Computed properties of VAlO2 (R-3m)

This crystal was derived from VGaO2 (R-3m) by replacing Ga by Al.

How was it computed?
r2SCAN: meta-GGA DFT (our DFT code), gave the structure
HSE06: hybrid DFT (our DFT code), relaxed for itself
PBEsol: plane-wave DFT (our DFT code), relaxed for itself
RPA@r2SCAN: random-phase approximation (VASP), at the r2SCAN geometry

Computing times, on virtual CPUs of a shared Intel Xeon server
Method | k-points | One run
r2SCAN (our DFT code) | 15×15×15 | 2.4 min on 1 CPU
PBEsol (our DFT code) | 15×15×15 | 87 s on 1 CPU
r2SCAN+D3(BJ) (our DFT code) | 15×15×15 | 56 s on 1 CPU
rMS-RPBEl (VASP) | 15×15×15 | not given
HSE06 (our DFT code) | 12×12×12 | 85 s on 6 CPUs
RPA@r2SCAN (VASP) | n/a | not given
PBEsol+DMFT (w2dynamics) | 16×16×16 | not given
One run is the wall time to compute the 4-atom cell from scratch, at fixed geometry with those k-points, plus any analysis of its bands, orbitals and charges, which differs between methods. The RPA's time for a cell covers about twenty starts of its program, on the primitive cell and several k-meshes, which count as one run. DMFT's k-points and times are for primitive cells, which can have fewer atoms, and one run covers its bands and all the iterations of its loop.

A machine-learned potential finds that this structure, once disturbed, distorts and gains at least 71 meV per atom. The RPA's numerical error is about 5 meV per atom in a crystal with a clear gap and 15 in one without (40 in a magnetic metal), or at times three times that, so it doesn't resolve smaller differences. HSE06 tends to make a metal's bands too wide and its moments too large, so a GGA is often nearer to measurement. The density of states is a broadened average over interpolated bands, and can be 20% or more from the value at the Fermi level itself. A review of the runs doubts the formation energy, density of states, band gap and highest phonon at Γ from HSE06 (our DFT code), as a missing or small moment may come from starting with too little spin, or none.

Where are the atoms?
Trigonal, R-3m (No. 166, hexagonal axes), with a = 2.794 Å, c = 18.511 Å
O 6c (0, 0, 0.1034)
V 3b (0, 0, 1/2)
Al 3a (0, 0, 0)

What does the calculation predict?
Formation energy (eV/atom): r2SCAN gives −2.081, HSE06 gives −1.906, PBEsol gives −1.994, RPA@r2SCAN gives −2.081
Volume per atom (Å³): r2SCAN gives 10.43, HSE06 gives 10.29, PBEsol gives 10.25
Bulk modulus (GPa): PBEsol gives 186
Density of states at E_F (states/eV per atom): r2SCAN gives 0.57, HSE06 gives 0.38, PBEsol gives 0.55
Shear modulus (GPa): PBEsol gives 92
Debye temperature from elasticity (K): PBEsol gives 695
Highest phonon at Γ (cm⁻¹): r2SCAN gives 628, HSE06 gives 656, PBEsol gives 637

It has no band gap in r2SCAN, and the states at the Fermi level are mainly V d. It has none in HSE06 either. The machine-learned potential MACE-MPA-0 has no result, as it relaxes the crystal to another structure. Dynamical mean-field theory (PBEsol+DMFT in w2dynamics; U = 5.8 eV and J = 0.64 eV on V d; a static U of 8 eV on O p) describes the paramagnet at 600 K. Such results depend on U and J, and some true Mott insulators stay metals. The paramagnet is a metal whose quasiparticles are damped, so its mass enhancement is rough. It has a mass enhancement of 2.8 and unscreened d moments of up to 1.2 μB.

What is known of its stability?
At 0 K, r2SCAN finds no imaginary vibration at the zone centre.